Relaxed structures: Pb2HfTiS6

Hydrostatic pressure was applied to Pb2HfTiS6. The atoms and the lattice relaxed at each pressure.

Pb2HfTiS6 (Pmm2), at 2 GPa, relaxed in PBE (GPAW):
{"group": "Pmm2", "cell": {"a": 4.826, "b": 9.559, "c": 5.188}, "sites": [["Hf", "1b", 0, 0.5, 0.89], ["Pb", "2h", 0.5, 0.2453, 0.3082], ["S", "1a", 0, 0, 0.465], ["S", "1b", 0, 0.5, 0.4416], ["S", "1c", 0.5, 0, 0.9901], ["S", "1d", 0.5, 0.5, 0.9995], ["S", "2g", 0, 0.2427, 0.9988], ["Ti", "1a", 0, 0, 0.8797]]}

Pb2HfTiS6 (Pmm2), at 4 GPa, relaxed in PBE (GPAW):
{"group": "Pmm2", "cell": {"a": 4.802, "b": 9.513, "c": 5.043}, "sites": [["Hf", "1b", 0, 0.5, 0.8932], ["Pb", "2h", 0.5, 0.2453, 0.3191], ["S", "1a", 0, 0, 0.4542], ["S", "1b", 0, 0.5, 0.4334], ["S", "1c", 0.5, 0, 0.9887], ["S", "1d", 0.5, 0.5, 0.9972], ["S", "2g", 0, 0.2425, 0.9969], ["Ti", "1a", 0, 0, 0.8812]]}

Pb2HfTiS6 (Pmm2), at 6 GPa, relaxed in PBE (GPAW):
{"group": "Pmm2", "cell": {"a": 4.766, "b": 9.449, "c": 4.966}, "sites": [["Hf", "1b", 0, 0.5, 0.8915], ["Pb", "2h", 0.5, 0.2449, 0.328], ["S", "1a", 0, 0, 0.4462], ["S", "1b", 0, 0.5, 0.4275], ["S", "1c", 0.5, 0, 0.9869], ["S", "1d", 0.5, 0.5, 0.9994], ["S", "2g", 0, 0.2425, 0.9961], ["Ti", "1a", 0, 0, 0.8801]]}
